Crystal record: V3Ni3Ga2N2 (P-4m2)

This crystal was built from V3Mn3Ga2N2 (P-4m2; itself made from Cr3GaN by substitution) by replacing Mn by Ni.

Method
The DFT code relaxed the cell in PBE, with the DFT code's soft PAW datasets, plane waves to 420 eV, Gaussian smearing of 0.1 eV. A copy was also relaxed with the machine-learned potential PET-OMat-S.

Computing times, on virtual CPUs of a shared Intel Xeon (Granite Rapids) server
Method | k-points | One run
PBE | 8×8×4 | 63 s on 2 CPUs
r2SCAN | 8×8×4 | 90 s on 1 CPU
PET-OMat-S | n/a | under 1 s on 1 CPU
One run is the wall time to compute the 10-atom cell from scratch, at fixed geometry with those k-points, plus any analysis of its bands, orbitals and charges, which differs between methods.

The density of states is a broadened average over interpolated bands, and can be 20% or more from the value at the Fermi level itself. The properties listed below are for a state with no moment on Ni.

Structure
Tetragonal, P-4m2 (No. 115), with a = 3.844 Å, c = 7.823 Å
N 2f (1/2, 1/2, 0.252)
V 1b (1/2, 1/2, 0), 2g (0, 1/2, 0.249)
Ni 2g (1/2, 0, 0.281), 1c (1/2, 1/2, 1/2)
Ga 1a (0, 0, 0), 1d (0, 0, 1/2)

Properties
Property | PBE | PET-OMat-S
Formation energy (eV/atom) | −0.401 | −0.430
Volume per atom (Å³) | 11.56 | 11.54
Bulk modulus (GPa) | n/a | 189
Density of states at E_F (states/eV per atom) | 0.75 | n/a

It has no band gap in PBE, and the states at the Fermi level are mainly V d and Ni d.

Stability
At 0 K, PET-OMat-S finds it unstable, with imaginary vibration in a supercell of 40 atoms (down to 49i cm⁻¹).